InFeO2 (Fddd)

The starting structure is that of LiMnO2 (I41/amd), with Mn replaced by Fe, and Li replaced by In.

VASP relaxed the atoms and the lattice in PBE+U, with PBE PAW potentials (O, Fe_pv, In_d), a 520 eV cutoff, Gaussian smearing of 0.05 eV, U = 5.3 eV on Fe d and 5×5×5 k-points along the computed cell's own vectors. r2SCAN was run once at that geometry, with no U, from the same starting spins. The spins are collinear and spin–orbit coupling is left out, so no moment has an orbital part. An atom's moment is the part within a sphere round it, so the atoms' moments needn't add up to the cell's. In a test, such moments on V to Ni lay typically 0.2 to 0.4 μB from measured ordered moments. In a test, a search of spin orders like the one below ended with antiparallel spins for three in four known antiferromagnets, and with parallel ones for seven in eight ferromagnets.

Computing times, on virtual CPUs of a shared Intel Xeon server
Method | k-points | Work | Runs | Total CPU time
PBE+U (VASP) | 5×5×5 | 1 cell of 16 atoms, relaxed | 9 | 17 h
r2SCAN (VASP) | 5×5×5 | 1 cell of 16 atoms, fixed geometry | 1 | 2.1 h
A total includes any relaxation, mostly from another method's geometry, and further runs for band edges, spin states, other properties or references, whose cells and meshes can differ.

A machine-learned potential finds that the relaxed structure, once disturbed, distorts and gains about 144 meV per atom or more. The relaxed crystal lies within 0.1 Å of the higher symmetry I41/amd. In a test of crystals so near a higher symmetry, about one in twenty had stopped over 1 meV per atom short of its minimum. In a metal, r2SCAN tends to overstate moments. The PBE+U formation energy is against the pure elements, each relaxed by the same method but with no U on Fe. It includes the fitted corrections of Wang et al. (2021) that the Materials Project uses: −0.687 eV for each O and −2.256 eV for each Fe. In a test on known compounds, such values lay typically 0.05 eV per atom from measured enthalpies, and over 0.18 in one case of ten. It doesn't show whether the crystal is stable against other compounds.

The crystal is orthorhombic (Fddd). Its 16-atom cell in extended XYZ format, in Å:
16
Lattice="-3.2884 3.2884 4.7277 3.2884 -3.2884 4.7277 3.281 3.281 -4.7277" pbc="T T T"
O -0.005 1.827 3.494
O 1.458 0.001 1.13
O 3.29 -1.83 3.597
O 3.28 1.823 3.597
O 1.454 3.286 1.234
O 1.827 -0.005 5.961
O 5.111 -0.009 1.13
O 3.286 1.454 -1.234
Fe -1.646 3.287 3.546
Fe -0.002 1.642 1.182
Fe 1.639 3.283 3.546
Fe -0.006 4.927 1.182
In -0.002 1.642 5.91
In 1.642 -0.002 3.546
In 3.283 1.639 1.182
In 1.639 3.283 -1.182

Spin moments in μB, in the same order of atoms:
PBE+U: 0.00 0.00 0.00 0.00 0.00 0.00 0.00 0.00 3.70 3.70 −3.70 −3.70 −0.04 −0.04 0.04 0.04
r2SCAN: 0.01 0.01 0.01 −0.01 −0.01 0.01 −0.01 −0.01 3.52 3.52 −3.52 −3.52 −0.09 −0.09 0.09 0.09

Net spin moment of the 16-atom cell: PBE+U gives 0.00 μB, r2SCAN gives 0.00 μB
Formation energy: PBE+U gives −1.256 eV/atom
Volume: PBE+U gives 12.75 Å³ per atom

In PBE+U the state given has antiparallel spins that cancel, and no gap or one of under 0.1 eV. Its spins started with sizes of 5 μB on Fe. The crystal was first relaxed from a start with parallel spins, and two other patterns of signs were then tried at that geometry. The lower lay 18 meV per atom of Fe below the first state, so it was relaxed in its turn and is the one given. The first had parallel spins, with a net moment of 15.82 μB for this cell. An order that wasn't tried may lie lower. The relaxation kept the symmetry of the atoms and their starting spins. Any distortions of under 0.02 Å were then averaged out. The crystal started in the space group I41/amd and ended in Fddd. That change may belong to this one state at 0 K, and need not be seen in a sample.